ScSb2O4Cl (P4/mmm)

ScSb2O4Cl was modelled from LuSb2O4Cl (P4/mmm) by replacing Lu by Sc.

Method
The geometry is from r2SCAN (VASP, 520 eV cutoff) under symmetry constraints. Values from the hybrid HSE06 (VASP) and PBEsol (VASP) follow a separate relaxation.

Computing times, on virtual CPUs of a shared Intel Xeon server
Method | k-points | One run
r2SCAN (VASP) | 7×7×3 | 91 s on 1 CPU
PBEsol (VASP) | 7×7×3 | 33 s on 1 CPU
MGGAC (VASP) | 7×7×3 | 98 s on 1 CPU
LAK (VASP) | 7×7×3 | 2.7 min on 1 CPU
HSE12 (VASP) | 4×4×2 | 4.6 min on 8 CPUs
HSE06 (VASP) | 4×4×2 | 3.1 min on 16 CPUs
One run is the wall time to compute the 8-atom cell from scratch, at fixed geometry with those k-points, plus any analysis of its bands, orbitals and charges, which differs between methods. Semilocal runs correct the energies, forces and stresses of HSE06 (VASP) for a coarse k-mesh, and a single run's time leaves them out.

Spin-orbit coupling is left out of the properties listed below, though the crystal holds Sb. The HSE06 k-mesh is coarse, which can put its gap about 0.05 eV off.

Structure
The crystal is tetragonal (P4/mmm). Its primitive cell in JSON:
{"lattice_angstrom": [[3.6811, 0.0, 0.0], [0.0, 3.6811, 0.0], [0.0, 0.0, 8.6639]], "species": ["O", "O", "O", "O", "Cl", "Sb", "Sb", "Sc"], "fractional": [[0.0, 0.5, 0.1493], [0.0, 0.5, 0.8507], [0.5, 0.0, 0.1493], [0.5, 0.0, 0.8507], [0.0, 0.0, 0.5], [0.5, 0.5, 0.2735], [0.5, 0.5, 0.7265], [0.0, 0.0, 0.0]]}

Stability
At 0 K, PBEsol finds no imaginary vibration at the zone centre, though the machine-learned potential SevenNet-l3i5 finds it unstable, with imaginary vibration in a supercell of 32 atoms (down to 63i cm⁻¹).

Properties
Band gap (eV): r2SCAN gives 1.39, HSE06 gives 1.90, PBEsol gives 0.90
Formation energy (eV/atom): r2SCAN gives −2.187, HSE06 gives −2.036, PBEsol gives −2.085
Volume per atom (Å³): r2SCAN gives 14.68, HSE06 gives 14.58, PBEsol gives 14.30
Mean static permittivity: PBEsol gives 31.7
Bulk modulus (GPa): r2SCAN gives 93, PBEsol gives 93

In r2SCAN the gap is indirect; the valence edge is mainly Cl p, O p and Sb s; the conduction edge is mainly Sb p.